Trigonal Au3GaAlSb5 from first principles

This crystal was built from In3GaAlSb5 (R3m; itself made from InSb by substitution) by replacing In by Au.

Our DFT code relaxed the cell in r2SCAN, with our DFT code's soft PAW datasets, plane waves to 500 eV, Gaussian smearing of 0.1 eV. A copy was also relaxed with PBEsol (our DFT code) and the machine-learned potential PET-OMAD-S.

Computing times, on virtual CPUs of a shared AMD EPYC server
Method | k-points | One run
r2SCAN (our DFT code) | 8×8×8 | 2.2 min on 2 CPUs
PBEsol (our DFT code) | 8×8×8 | 2.5 min on 1 CPU
r2SCAN+SOC (our DFT code) | 8×8×8 | 2.7 min on 6 CPUs
MS0 (VASP) | 8×8×8 | not given
HSEsol+SOC (our DFT code) | 5×5×5 | 3.8 min on 16 CPUs
HSE06 (our DFT code) | 8×8×8 | 1.8 min on 16 CPUs
PET-OMAD-S | n/a | under 1 s on 1 CPU
One run is the wall time to compute the 10-atom cell from scratch, at fixed geometry with those k-points, plus any analysis of its bands, orbitals and charges, which differs between methods.

The density of states is a broadened average over interpolated bands, and can be 20% or more from the value at the Fermi level itself.

The crystal is trigonal (R3m). Its primitive cell in extended XYZ format, in Å:
10
Lattice="0 3.7387 -2.1585 0 0 -4.317 -18.0163 -1.2462 2.1585" pbc="T T T"
Al -3.633 1.246 -2.159
Ga -14.398 1.246 -2.159
Au -17.968 2.492 -4.317
Au -10.811 0 0
Au -7.192 2.492 -4.317
Sb -15.269 2.492 -4.317
Sb -11.708 1.246 -2.159
Sb -8.157 0 0
Sb -4.505 2.492 -4.317
Sb -0.944 1.246 -2.159

Property | Method and value
Formation energy (eV/atom) | r2SCAN gives 0.018, PBEsol gives 0.085, PET-OMAD-S gives 0.099
Volume per atom (Å³) | r2SCAN gives 29.08, PBEsol gives 28.64, PET-OMAD-S gives 28.58
Bulk modulus (GPa) | PET-OMAD-S gives 58
Density of states at E_F (states/eV per atom) | r2SCAN gives 0.50, PBEsol gives 0.51
Highest phonon at Γ (cm⁻¹) | r2SCAN gives 320, PBEsol gives 315, PET-OMAD-S gives 308

It has no band gap in r2SCAN. It has none in HSE06 either.

At 0 K, r2SCAN finds no imaginary vibration at the zone centre, though PBEsol finds a vibration that is very soft or unstable.